Crystal record: TlAgAl2F8 (I4/mmm)

This crystal was built from TlAlF4 (P4/mmm) by replacing 50% of the Tl by Ag in an ordered pattern.

We optimised the atoms and lattice with plane-wave PBEsol in our DFT code, keeping the symmetry. We then ran G0W0@PBE (VASP) on the result. For comparison we relaxed it with the machine-learned potential SevenNet-l3i5 and r2SCAN (our DFT code).

Computing times, on virtual CPUs of a shared Intel Xeon (Granite Rapids) server
Method | k-points | One run
PBEsol (our DFT code) | 5×5×5 | 30 s on 1 CPU
r2SCAN (our DFT code) | 5×5×5 | 27 s on 1 CPU
HSE06 (our DFT code) | 3×3×3 | 47 s on 1 CPU
G0W0@PBE (VASP) | 2×2×2 | not given
SevenNet-l3i5 | n/a | under 1 s on 1 CPU
One run is the wall time to compute the 12-atom cell from scratch, at fixed geometry with those k-points, plus any analysis of its bands, orbitals and charges, which differs between methods.

A machine-learned potential finds that this structure, once disturbed, distorts and gains at least 25 meV per atom. The G0W0@PBE gap is rough, as its k-mesh is coarse. Spin-orbit coupling is left out of the properties listed below, though the crystal holds Tl. In PBEsol, the conduction edge lies off the points of symmetry and was only roughly located, which at times puts the electron mass 10% or more off. In r2SCAN, the valence edge lies off the points of symmetry and was only roughly located, which at times puts the hole mass 10% or more off.

data_TlAgAl2F8
_symmetry_space_group_name_H-M 'I4/mmm'
_symmetry_Int_Tables_number 139
_cell_length_a 5.088
_cell_length_b 5.088
_cell_length_c 12.425
_cell_angle_alpha 90
_cell_angle_beta 90
_cell_angle_gamma 90
loop_
_atom_site_label
_atom_site_fract_x
_atom_site_fract_y
_atom_site_fract_z
F1 0 0.5 0.1057
F2 0.25 0.25 0.25
Al1 0 0.5 0.25
Ag1 0 0 0.5
Tl1 0 0 0

Al has 6 F at 1.79 to 1.80 Å; Tl has 8 F at 2.86 Å; Ag has 8 F at 2.86 Å.

At 0 K, PBEsol finds it unstable against strain.

Property | PBEsol | G0W0@PBE | SevenNet-l3i5 | r2SCAN
Band gap (eV) | 2.96 | 5.74 | n/a | 3.49
Formation energy (eV/atom) | −2.774 | n/a | −2.861 | −3.080
Volume per atom (Å³) | 13.40 | n/a | 14.08 | 13.32
Harmonic-mean electron mass (m_e) | 1.533 | n/a | n/a | 1.474
Harmonic-mean hole mass (m_e) | 1.21 | n/a | n/a | 1.24
Mean electronic permittivity | 2.75 | n/a | n/a | 2.57

In PBEsol the gap is indirect; the valence edge is mainly Tl s and F p.